Relaxed structures: GeSi2O6

A uniaxial stress strained GeSi2O6 along [100]. Positive strain is tensile. Indices refer to the conventional cell of the ordered crystal (C2). On the hexagonal axes of the simpler crystal in which Si and Ge aren't told apart, [100] is of the type <10-10>. The atoms and the rest of the lattice relaxed, so that the only stress is the imposed one.

GeSi2O6 (C2), -1% uniaxial strain along [100], relaxed in PBE (GPAW):
{"group": "C2", "cell": {"a": 8.714, "b": 5.009, "c": 5.599, "beta": 90.74}, "sites": [["Ge", "2a", 0, 0.531, 0], ["O", "4c", 0.0623, 0.3282, 0.7613], ["O", "4c", 0.1468, 0.7416, 0.1119], ["O", "4c", 0.2113, 0.9317, 0.5519], ["Si", "4c", 0.2304, 0.233, 0.6622]]}

GeSi2O6 (C2), -2% uniaxial strain along [100], relaxed in PBE (GPAW):
{"group": "C2", "cell": {"a": 8.626, "b": 5.016, "c": 5.611, "beta": 90.8}, "sites": [["Ge", "2a", 0, 0.5303, 0], ["O", "4c", 0.0594, 0.3286, 0.7592], ["O", "4c", 0.1487, 0.7408, 0.1101], ["O", "4c", 0.2101, 0.9326, 0.5501], ["Si", "4c", 0.2294, 0.2329, 0.6614]]}

GeSi2O6 (C2), -3% uniaxial strain along [100], relaxed in PBE (GPAW):
{"group": "C2", "cell": {"a": 8.538, "b": 5.024, "c": 5.623, "beta": 90.84}, "sites": [["Ge", "2a", 0, 0.5295, 0], ["O", "4c", 0.0567, 0.3289, 0.7574], ["O", "4c", 0.1504, 0.7399, 0.1087], ["O", "4c", 0.209, 0.9336, 0.5484], ["Si", "4c", 0.2285, 0.2328, 0.6606]]}

GeSi2O6 (C2), -3% uniaxial strain along [100], other dimensions held, relaxed in PBE (GPAW):
{"group": "C2", "cell": {"a": 8.538, "b": 5.0, "c": 5.586, "beta": 90.64}, "sites": [["Ge", "2a", 0, 0.5327, 0], ["O", "4c", 0.0562, 0.33, 0.7561], ["O", "4c", 0.1509, 0.7435, 0.1076], ["O", "4c", 0.2088, 0.9287, 0.5529], ["Si", "4c", 0.2281, 0.2315, 0.6609]]}
